Mg2Cd4S4TeSe (Cm)

Mg2Cd4S4TeSe was modelled from MgCd2S2Te (Imm2; itself made from CdS by substitution) by replacing 50% of the Te by Se in an ordered pattern.

The geometry is from r2SCAN (VASP, 450 eV cutoff) under symmetry constraints. Values from the hybrid HSE06 (VASP) and PBEsol (VASP) follow a separate relaxation.

Computing times, on virtual CPUs of a shared Intel Xeon server
Method | k-points | One run
r2SCAN (VASP) | 4×4×4 | not given
PBEsol (VASP) | 4×4×4 | not given
GLLB-SC (GPAW) | 4×4×4 | 3.1 min on 2 CPUs
r2SCAN-L (VASP) | 4×4×4 | not given
PBE0-1/3 (VASP) | 2×2×2 | not given
HSE06 (VASP) | 2×2×2 | not given
One run is the wall time to compute the 12-atom cell from scratch, at fixed geometry with those k-points, plus any analysis of its bands, orbitals and charges, which differs between methods. Semilocal runs correct the energies, forces and stresses of PBE0-1/3 (VASP) and HSE06 (VASP) for a coarse k-mesh, and a single run's time leaves them out.

Spin-orbit coupling is left out of the properties listed below, though the crystal holds Te. The formation energy's elemental references include the S8 molecule. The HSE06 k-mesh is coarse, which can put its gap about 0.05 eV off.

Property | Method and value
Band gap (eV) | r2SCAN gives 1.82, HSE06 gives 2.30, PBEsol gives 1.24
Formation energy (eV/atom) | r2SCAN gives −0.980, HSE06 gives −0.932, PBEsol gives −0.779
Volume per atom (Å³) | r2SCAN gives 26.57, HSE06 gives 26.65, PBEsol gives 26.06
Bulk modulus (GPa) | r2SCAN gives 55, PBEsol gives 54

In r2SCAN the gap is direct in this ordered cell; the valence edge is mainly Te p and S p; the conduction edge is mainly Cd s and S s. PBE0-1/3 typically makes a semiconductor's gap 1.1 eV too wide. The hybrid PBE0-1/3 in the program VASP disagrees on the band gap, giving 3.56 eV.

At 0 K, PBEsol finds no imaginary vibration at the zone centre.

The crystal is monoclinic (Cm). Its primitive cell in POSCAR format:
Mg2Cd4S4TeSe
1.0
4.2353 0 -5.9628
4.2367 0 5.9639
2.1184 -6.3104 2.9819
Mg S Cd Se Te
2 4 4 1 1
Direct
0.0001 0.5266 0
0.472 0.0018 0
0.8771 0.4595 0.3251
0.3788 0.9557 0.3326
0.3788 0.2883 0.6674
0.8771 0.7846 0.6749
0.5049 0.3259 0.3389
0.0082 0.8124 0.3572
0.0082 0.1696 0.6428
0.5049 0.6649 0.661
0.3702 0.631 0
0.8698 0.1298 0